Relaxed structures: ZrTa2Al4

In ZrTa2Al4, every Ta atom was replaced by Nb or Hf. Each began in the structure of ZrTa2Al4, and the atoms and the lattice relaxed within its symmetry.

ZrTa2Al4 (I4/mmm), relaxed in PBEsol (GPAW):
{"group": "I4/mmm", "cell": {"a": 6.696, "c": 5.388}, "sites": [["Al", "8h", 0.196, 0.196, 0.5], ["Ta", "4d", 0, 0.5, 0.25], ["Zr", "2a", 0, 0, 0]]}

ZrTa2Al4 (I4/mmm), relaxed in AM05 (VASP):
{"group": "I4/mmm", "cell": {"a": 6.694, "c": 5.372}, "sites": [["Al", "8h", 0.1957, 0.1957, 0.5], ["Ta", "4d", 0, 0.5, 0.25], ["Zr", "2a", 0, 0, 0]]}

ZrTa2Al4 (I4/mmm), relaxed in SG4 (VASP):
{"group": "I4/mmm", "cell": {"a": 6.696, "c": 5.388}, "sites": [["Al", "8h", 0.1957, 0.1957, 0.5], ["Ta", "4d", 0, 0.5, 0.25], ["Zr", "2a", 0, 0, 0]]}

ZrTa2Al4 (I4/mmm), relaxed in rSCAN (VASP):
{"group": "I4/mmm", "cell": {"a": 6.714, "c": 5.403}, "sites": [["Al", "8h", 0.1952, 0.1952, 0.5], ["Ta", "4d", 0, 0.5, 0.25], ["Zr", "2a", 0, 0, 0]]}

ZrNb2Al4 (I4/mmm), relaxed in PBEsol (GPAW):
{"group": "I4/mmm", "cell": {"a": 6.706, "c": 5.385}, "sites": [["Al", "8h", 0.1961, 0.1961, 0.5], ["Nb", "4d", 0, 0.5, 0.25], ["Zr", "2a", 0, 0, 0]]}

ZrNb2Al4 (I4/mmm), relaxed in SG4 (VASP):
{"group": "I4/mmm", "cell": {"a": 6.704, "c": 5.388}, "sites": [["Al", "8h", 0.1959, 0.1959, 0.5], ["Nb", "4d", 0, 0.5, 0.25], ["Zr", "2a", 0, 0, 0]]}

ZrHf2Al4 (I4/mmm), unstable to distortion according to a learned potential, relaxed in PBEsol (GPAW):
{"group": "I4/mmm", "cell": {"a": 6.794, "c": 5.682}, "sites": [["Al", "8h", 0.1946, 0.1946, 0.5], ["Hf", "4d", 0, 0.5, 0.25], ["Zr", "2a", 0, 0, 0]]}

ZrHf2Al4 (I4/mmm), unstable to distortion according to a learned potential, relaxed in AM05 (VASP):
{"group": "I4/mmm", "cell": {"a": 6.795, "c": 5.651}, "sites": [["Al", "8h", 0.1944, 0.1944, 0.5], ["Hf", "4d", 0, 0.5, 0.25], ["Zr", "2a", 0, 0, 0]]}

ZrHf2Al4 (I4/mmm), unstable to distortion according to a learned potential, relaxed in SG4 (VASP):
{"group": "I4/mmm", "cell": {"a": 6.794, "c": 5.675}, "sites": [["Al", "8h", 0.1943, 0.1943, 0.5], ["Hf", "4d", 0, 0.5, 0.25], ["Zr", "2a", 0, 0, 0]]}

ZrHf2Al4 (I4/mmm), unstable to distortion according to a learned potential, relaxed in rSCAN (VASP):
{"group": "I4/mmm", "cell": {"a": 6.799, "c": 5.722}, "sites": [["Al", "8h", 0.1939, 0.1939, 0.5], ["Hf", "4d", 0, 0.5, 0.25], ["Zr", "2a", 0, 0, 0]]}

ZrHf2Al4 (I4/mmm), held on the lattice of ZrTa2Al4, relaxed in r2SCAN (VASP):
{"group": "I4/mmm", "cell": {"a": 6.719, "c": 5.399}, "sites": [["Al", "8h", 0.1921, 0.1921, 0.5], ["Hf", "4d", 0, 0.5, 0.25], ["Zr", "2a", 0, 0, 0]]}

ZrHf2Al4 (I4/mmm), held on the lattice of ZrTa2Al4, relaxed in PBEsol (GPAW):
{"group": "I4/mmm", "cell": {"a": 6.696, "c": 5.388}, "sites": [["Al", "8h", 0.1931, 0.1931, 0.5], ["Hf", "4d", 0, 0.5, 0.25], ["Zr", "2a", 0, 0, 0]]}

ZrHf2Al4 (I4/mmm), held on the lattice of ZrTa2Al4, relaxed in SG4 (VASP):
{"group": "I4/mmm", "cell": {"a": 6.696, "c": 5.388}, "sites": [["Al", "8h", 0.1929, 0.1929, 0.5], ["Hf", "4d", 0, 0.5, 0.25], ["Zr", "2a", 0, 0, 0]]}
